LaTiPt2 (Fm-3m)

This crystal was derived from LiTiPt2 (Fm-3m) by replacing Li by La.

VASP relaxed the cell in PBE, with PBE PAW potentials (Ti_sv, La, Pt), a 520 eV cutoff, Gaussian smearing of 0.1 eV. A copy was also relaxed with the machine-learned potential MACE-MPA-0, r2SCAN (our DFT code) and PBEsol (our DFT code).

Computing times, on virtual CPUs of a shared Intel Xeon (Granite Rapids) server
Method | k-points | One run
PBE (VASP) | 10×10×10 | not given
PBEsol (our DFT code) | 10×10×10 | 21 s on 1 CPU
r2SCAN (our DFT code) | 10×10×10 | 64 s on 1 CPU
MACE-MPA-0 | n/a | under 1 s on 1 CPU
One run is the wall time to compute the 4-atom cell from scratch, at fixed geometry with those k-points, plus any analysis of its bands, orbitals and charges, which differs between methods.

A machine-learned potential finds that this structure, once disturbed, distorts and gains at least 293 meV per atom. The density of states is a broadened average over interpolated bands, and can be 20% or more from the value at the Fermi level itself. The Fermi velocity is from interpolated bands, which at times puts it 10 to 20% too low. Bulk LaTiPt2 was computed with parallel spins. At its relaxed geometry under PBE, the lower of two antiparallel starts ends about 20 meV per magnetic atom lower, so the moment, gap and stability given are not the ground state's.

The crystal is cubic (Fm-3m). Its primitive cell in extended XYZ format, in Å:
4
Lattice="0 3.4537 3.4537 3.4537 0 3.4537 3.4537 3.4537 0" pbc="T T T"
La 3.454 3.454 3.454
Ti 0 0 0
Pt 1.727 1.727 1.727
Pt 5.181 5.181 5.181

At 0 K, PBE finds no imaginary vibration at the zone centre, though PBEsol finds a vibration that is very soft or unstable.

Property | PBE | MACE-MPA-0 | r2SCAN | PBEsol
Formation energy (eV/atom) | −0.640 | −0.675 | −0.719 | −0.582
Spin moment per atom (μB) | 0.32 | n/a | 0.44 | 0.27
Volume per atom (Å³) | 20.60 | 20.36 | 20.52 | 19.63
Density of states at E_F (states/eV per atom) | 1.34 | n/a | 0.99 | 1.31
Highest phonon at Γ (cm⁻¹) | 151 | 127 | 156 | 157
Mean Fermi velocity (10⁵ m/s) | 3.0 | n/a | 3.6 | 3.2

It has no band gap in PBE, and the states at the Fermi level are mainly Ti d and Pt d. In Quantum ESPRESSO, PBE converged to another spin state.